Relaxed structures: PdAlTe4

Biaxial strain was applied to PdAlTe4 in the (001) plane. Positive strain is tensile. Indices refer to the conventional cell of the ordered crystal (C2/m). The atoms and the rest of the lattice relaxed, so that the only stress is the imposed one.

PdAlTe4 (C2/m), relaxed in PBEsol (our DFT code):
{"group": "C2/m", "cell": {"a": 12.691, "b": 4.04, "c": 6.932, "beta": 122.29}, "sites": [["Al", "2d", 0, 0.5, 0.5], ["Pd", "2a", 0, 0, 0], ["Te", "4i", 0.1348, 0, 0.4565], ["Te", "4i", 0.135, 0.5, 0.9719]]}

PdAlTe4 (C2/m), relaxed in optB88-vdW (VASP):
{"group": "C2/m", "cell": {"a": 12.937, "b": 4.102, "c": 7.027, "beta": 121.35}, "sites": [["Al", "2d", 0, 0.5, 0.5], ["Pd", "2a", 0, 0, 0], ["Te", "4i", 0.1326, 0, 0.4527], ["Te", "4i", 0.1335, 0.5, 0.9664]]}

PdAlTe4 (C2/m), relaxed in HSE06 (our DFT code):
{"group": "C2/m", "cell": {"a": 12.716, "b": 4.07, "c": 6.908, "beta": 119.91}, "sites": [["Al", "2d", 0, 0.5, 0.5], ["Pd", "2a", 0, 0, 0], ["Te", "4i", 0.1295, 0.5, 0.9595], ["Te", "4i", 0.1307, 0, 0.4471]]}

PdAlTe4 (C2/m), -0.8% biaxial strain in the (001) plane, relaxed in r2SCAN (our DFT code):
{"group": "C2/m", "cell": {"a": 12.774, "b": 4.041, "c": 6.978, "beta": 118.82}, "sites": [["Al", "2d", 0, 0.5, 0.5], ["Pd", "2a", 0, 0, 0], ["Te", "4i", 0.1291, 0, 0.4389], ["Te", "4i", 0.1311, 0.5, 0.9528]]}

PdAlTe4 (C2/m), -0.8% biaxial strain in the (001) plane, relaxed in PBEsol (our DFT code):
{"group": "C2/m", "cell": {"a": 12.591, "b": 4.007, "c": 6.943, "beta": 121.69}, "sites": [["Al", "2d", 0, 0.5, 0.5], ["Pd", "2a", 0, 0, 0], ["Te", "4i", 0.1343, 0, 0.4514], ["Te", "4i", 0.1366, 0.5, 0.9682]]}

PdAlTe4 (C2/m), -0.8% biaxial strain in the (001) plane, relaxed in HSE06 (our DFT code):
{"group": "C2/m", "cell": {"a": 12.612, "b": 4.035, "c": 6.934, "beta": 119.13}, "sites": [["Al", "2d", 0, 0.5, 0.5], ["Pd", "2a", 0, 0, 0], ["Te", "4i", 0.1299, 0, 0.4405], ["Te", "4i", 0.1317, 0.5, 0.9551]]}

PdAlTe4 (C2/m), -1.6% biaxial strain in the (001) plane, relaxed in r2SCAN (our DFT code):
{"group": "C2/m", "cell": {"a": 12.666, "b": 4.009, "c": 7.001, "beta": 117.85}, "sites": [["Al", "2d", 0, 0.5, 0.5], ["Pd", "2a", 0, 0, 0], ["Te", "4i", 0.1285, 0, 0.4326], ["Te", "4i", 0.1323, 0.5, 0.9479]]}

PdAlTe4 (C2/m), -1.6% biaxial strain in the (001) plane, relaxed in PBEsol (our DFT code):
{"group": "C2/m", "cell": {"a": 12.481, "b": 3.975, "c": 6.953, "beta": 120.75}, "sites": [["Al", "2d", 0, 0.5, 0.5], ["Pd", "2a", 0, 0, 0], ["Te", "4i", 0.1335, 0, 0.4451], ["Te", "4i", 0.1377, 0.5, 0.9631]]}

PdAlTe4 (C2/m), -1.6% biaxial strain in the (001) plane, relaxed in HSE06 (our DFT code):
{"group": "C2/m", "cell": {"a": 12.503, "b": 4.002, "c": 6.959, "beta": 118.45}, "sites": [["Al", "2d", 0, 0.5, 0.5], ["Pd", "2a", 0, 0, 0], ["Te", "4i", 0.1293, 0, 0.435], ["Te", "4i", 0.1335, 0.5, 0.9513]]}

PdAlTe4 (C2/m), -2.4% biaxial strain in the (001) plane, relaxed in r2SCAN (our DFT code):
{"group": "C2/m", "cell": {"a": 12.58, "b": 3.976, "c": 7.021, "beta": 116.42}, "sites": [["Al", "2d", 0, 0.5, 0.5], ["Pd", "2a", 0, 0, 0], ["Te", "4i", 0.1277, 0, 0.425], ["Te", "4i", 0.1322, 0.5, 0.9409]]}

PdAlTe4 (C2/m), -2.4% biaxial strain in the (001) plane, relaxed in PBEsol (our DFT code):
{"group": "C2/m", "cell": {"a": 12.389, "b": 3.943, "c": 6.968, "beta": 119.76}, "sites": [["Al", "2d", 0, 0.5, 0.5], ["Pd", "2a", 0, 0, 0], ["Te", "4i", 0.1326, 0, 0.4387], ["Te", "4i", 0.1383, 0.5, 0.9574]]}

PdAlTe4 (C2/m), -2.4% biaxial strain in the (001) plane, relaxed in optB88-vdW (VASP):
{"group": "C2/m", "cell": {"a": 12.63, "b": 4.004, "c": 7.07, "beta": 118.74}, "sites": [["Al", "2d", 0, 0.5, 0.5], ["Pd", "2a", 0, 0, 0], ["Te", "4i", 0.1305, 0, 0.435], ["Te", "4i", 0.1368, 0.5, 0.9523]]}

PdAlTe4 (C2/m), -2.4% biaxial strain in the (001) plane, relaxed in HSE06 (our DFT code):
{"group": "C2/m", "cell": {"a": 12.412, "b": 3.97, "c": 6.984, "beta": 117.54}, "sites": [["Al", "2d", 0, 0.5, 0.5], ["Pd", "2a", 0, 0, 0], ["Te", "4i", 0.1286, 0, 0.4292], ["Te", "4i", 0.1344, 0.5, 0.9466]]}

PdAlTe4 (C2/m), -2.4% biaxial strain in the (001) plane, other dimensions held, relaxed in r2SCAN (our DFT code):
{"group": "C2/m", "cell": {"a": 12.566, "b": 3.976, "c": 6.913, "beta": 118.87}, "sites": [["Al", "2d", 0, 0.5, 0.5], ["Pd", "2a", 0, 0, 0], ["Te", "4i", 0.1307, 0, 0.4397], ["Te", "4i", 0.1357, 0.5, 0.9547]]}

PdAlTe4 (C2/m), -2.4% biaxial strain in the (001) plane, other dimensions held, relaxed in PBEsol (our DFT code):
{"group": "C2/m", "cell": {"a": 12.387, "b": 3.943, "c": 6.885, "beta": 121.66}, "sites": [["Al", "2d", 0, 0.5, 0.5], ["Pd", "2a", 0, 0, 0], ["Te", "4i", 0.1356, 0, 0.4518], ["Te", "4i", 0.1398, 0.5, 0.9688]]}

PdAlTe4 (C2/m), -2.4% biaxial strain in the (001) plane, other dimensions held, relaxed in HSE06 (our DFT code):
{"group": "C2/m", "cell": {"a": 12.406, "b": 3.97, "c": 6.866, "beta": 119.24}, "sites": [["Al", "2d", 0, 0.5, 0.5], ["Pd", "2a", 0, 0, 0], ["Te", "4i", 0.1317, 0, 0.4416], ["Te", "4i", 0.1364, 0.5, 0.9569]]}
